Relaxed structures: ZrTaSnS6

Hydrostatic pressure was applied to ZrTaSnS6. The atoms and the lattice relaxed at each pressure.

ZrTaSnS6 (P3m1), relaxed in LDA (VASP):
{"group": "P3m1", "cell": {"a": 3.509, "c": 17.043}, "sites": [["S", "1b", "1/3", "2/3", 0.0854], ["S", "1b", "1/3", "2/3", 0.4243], ["S", "1b", "1/3", "2/3", 0.7519], ["S", "1c", "2/3", "1/3", 0.2465], ["S", "1c", "2/3", "1/3", 0.5826], ["S", "1c", "2/3", "1/3", 0.9093], ["Sn", "1a", 0, 0, 0.3352], ["Ta", "1a", 0, 0, 0.6672], ["Zr", "1a", 0, 0, 0.9975]]}

ZrTaSnS6 (P3m1), at 1 GPa, relaxed in r2SCAN+D3(BJ) (our DFT code):
{"group": "P3m1", "cell": {"a": 3.551, "c": 17.318}, "sites": [["S", "1b", "1/3", "2/3", 0.0839], ["S", "1b", "1/3", "2/3", 0.4217], ["S", "1b", "1/3", "2/3", 0.7496], ["S", "1c", "2/3", "1/3", 0.249], ["S", "1c", "2/3", "1/3", 0.5844], ["S", "1c", "2/3", "1/3", 0.9115], ["Sn", "1a", 0, 0, 0.3352], ["Ta", "1a", 0, 0, 0.667], ["Zr", "1a", 0, 0, 0.9978]]}

ZrTaSnS6 (P3m1), at 1 GPa, relaxed in rVV10 (our DFT code):
{"group": "P3m1", "cell": {"a": 3.602, "c": 17.293}, "sites": [["S", "1b", "1/3", "2/3", 0.0847], ["S", "1b", "1/3", "2/3", 0.4239], ["S", "1b", "1/3", "2/3", 0.7506], ["S", "1c", "2/3", "1/3", 0.2469], ["S", "1c", "2/3", "1/3", 0.5831], ["S", "1c", "2/3", "1/3", 0.9108], ["Sn", "1a", 0, 0, 0.3352], ["Ta", "1a", 0, 0, 0.6669], ["Zr", "1a", 0, 0, 0.9979]]}

ZrTaSnS6 (P3m1), at 1 GPa, relaxed in LDA (VASP):
{"group": "P3m1", "cell": {"a": 3.495, "c": 16.766}, "sites": [["S", "1b", "1/3", "2/3", 0.0873], ["S", "1b", "1/3", "2/3", 0.4259], ["S", "1b", "1/3", "2/3", 0.7532], ["S", "1c", "2/3", "1/3", 0.245], ["S", "1c", "2/3", "1/3", 0.5808], ["S", "1c", "2/3", "1/3", 0.9079], ["Sn", "1a", 0, 0, 0.3352], ["Ta", "1a", 0, 0, 0.667], ["Zr", "1a", 0, 0, 0.9977]]}

ZrTaSnS6 (P3m1), at 1 GPa, relaxed in HSE06+D3(BJ) (our DFT code):
{"group": "P3m1", "cell": {"a": 3.502, "c": 16.802}, "sites": [["S", "1b", "1/3", "2/3", 0.0868], ["S", "1b", "1/3", "2/3", 0.4241], ["S", "1b", "1/3", "2/3", 0.7529], ["S", "1c", "2/3", "1/3", 0.2467], ["S", "1c", "2/3", "1/3", 0.581], ["S", "1c", "2/3", "1/3", 0.9085], ["Sn", "1a", 0, 0, 0.3353], ["Ta", "1a", 0, 0, 0.667], ["Zr", "1a", 0, 0, 0.9977]]}

ZrTaSnS6 (P3m1), at 2 GPa, relaxed in r2SCAN+D3(BJ) (our DFT code):
{"group": "P3m1", "cell": {"a": 3.538, "c": 17.065}, "sites": [["S", "1b", "1/3", "2/3", 0.0855], ["S", "1b", "1/3", "2/3", 0.423], ["S", "1b", "1/3", "2/3", 0.7507], ["S", "1c", "2/3", "1/3", 0.2477], ["S", "1c", "2/3", "1/3", 0.5829], ["S", "1c", "2/3", "1/3", 0.9102], ["Sn", "1a", 0, 0, 0.3352], ["Ta", "1a", 0, 0, 0.6668], ["Zr", "1a", 0, 0, 0.9979]]}

ZrTaSnS6 (P3m1), at 2 GPa, relaxed in rVV10 (our DFT code):
{"group": "P3m1", "cell": {"a": 3.588, "c": 17.068}, "sites": [["S", "1b", "1/3", "2/3", 0.0862], ["S", "1b", "1/3", "2/3", 0.425], ["S", "1b", "1/3", "2/3", 0.7517], ["S", "1c", "2/3", "1/3", 0.2457], ["S", "1c", "2/3", "1/3", 0.5818], ["S", "1c", "2/3", "1/3", 0.9097], ["Sn", "1a", 0, 0, 0.3352], ["Ta", "1a", 0, 0, 0.6668], ["Zr", "1a", 0, 0, 0.998]]}

ZrTaSnS6 (P3m1), at 2 GPa, relaxed in LDA (VASP):
{"group": "P3m1", "cell": {"a": 3.482, "c": 16.568}, "sites": [["S", "1b", "1/3", "2/3", 0.0887], ["S", "1b", "1/3", "2/3", 0.4271], ["S", "1b", "1/3", "2/3", 0.7543], ["S", "1c", "2/3", "1/3", 0.2439], ["S", "1c", "2/3", "1/3", 0.5793], ["S", "1c", "2/3", "1/3", 0.9067], ["Sn", "1a", 0, 0, 0.3352], ["Ta", "1a", 0, 0, 0.6668], ["Zr", "1a", 0, 0, 0.9979]]}

ZrTaSnS6 (P3m1), at 2 GPa, relaxed in HSE06+D3(BJ) (our DFT code):
{"group": "P3m1", "cell": {"a": 3.49, "c": 16.615}, "sites": [["S", "1b", "1/3", "2/3", 0.088], ["S", "1b", "1/3", "2/3", 0.4252], ["S", "1b", "1/3", "2/3", 0.7538], ["S", "1c", "2/3", "1/3", 0.2456], ["S", "1c", "2/3", "1/3", 0.5798], ["S", "1c", "2/3", "1/3", 0.9075], ["Sn", "1a", 0, 0, 0.3353], ["Ta", "1a", 0, 0, 0.6668], ["Zr", "1a", 0, 0, 0.9979]]}

ZrTaSnS6 (P3m1), at 3 GPa, relaxed in r2SCAN+D3(BJ) (our DFT code):
{"group": "P3m1", "cell": {"a": 3.526, "c": 16.861}, "sites": [["S", "1b", "1/3", "2/3", 0.0867], ["S", "1b", "1/3", "2/3", 0.4241], ["S", "1b", "1/3", "2/3", 0.7517], ["S", "1c", "2/3", "1/3", 0.2467], ["S", "1c", "2/3", "1/3", 0.5816], ["S", "1c", "2/3", "1/3", 0.9091], ["Sn", "1a", 0, 0, 0.3353], ["Ta", "1a", 0, 0, 0.6667], ["Zr", "1a", 0, 0, 0.998]]}

ZrTaSnS6 (P3m1), at 3 GPa, relaxed in rVV10 (our DFT code):
{"group": "P3m1", "cell": {"a": 3.574, "c": 16.888}, "sites": [["S", "1b", "1/3", "2/3", 0.0874], ["S", "1b", "1/3", "2/3", 0.4259], ["S", "1b", "1/3", "2/3", 0.7527], ["S", "1c", "2/3", "1/3", 0.2447], ["S", "1c", "2/3", "1/3", 0.5807], ["S", "1c", "2/3", "1/3", 0.9087], ["Sn", "1a", 0, 0, 0.3351], ["Ta", "1a", 0, 0, 0.6667], ["Zr", "1a", 0, 0, 0.9981]]}

ZrTaSnS6 (P3m1), at 3 GPa, relaxed in LDA (VASP):
{"group": "P3m1", "cell": {"a": 3.47, "c": 16.409}, "sites": [["S", "1b", "1/3", "2/3", 0.0899], ["S", "1b", "1/3", "2/3", 0.428], ["S", "1b", "1/3", "2/3", 0.7552], ["S", "1c", "2/3", "1/3", 0.243], ["S", "1c", "2/3", "1/3", 0.5782], ["S", "1c", "2/3", "1/3", 0.9058], ["Sn", "1a", 0, 0, 0.3352], ["Ta", "1a", 0, 0, 0.6667], ["Zr", "1a", 0, 0, 0.998]]}

ZrTaSnS6 (P3m1), at 3 GPa, relaxed in HSE06+D3(BJ) (our DFT code):
{"group": "P3m1", "cell": {"a": 3.478, "c": 16.464}, "sites": [["S", "1b", "1/3", "2/3", 0.0891], ["S", "1b", "1/3", "2/3", 0.4261], ["S", "1b", "1/3", "2/3", 0.7546], ["S", "1c", "2/3", "1/3", 0.2448], ["S", "1c", "2/3", "1/3", 0.5788], ["S", "1c", "2/3", "1/3", 0.9067], ["Sn", "1a", 0, 0, 0.3353], ["Ta", "1a", 0, 0, 0.6667], ["Zr", "1a", 0, 0, 0.998]]}
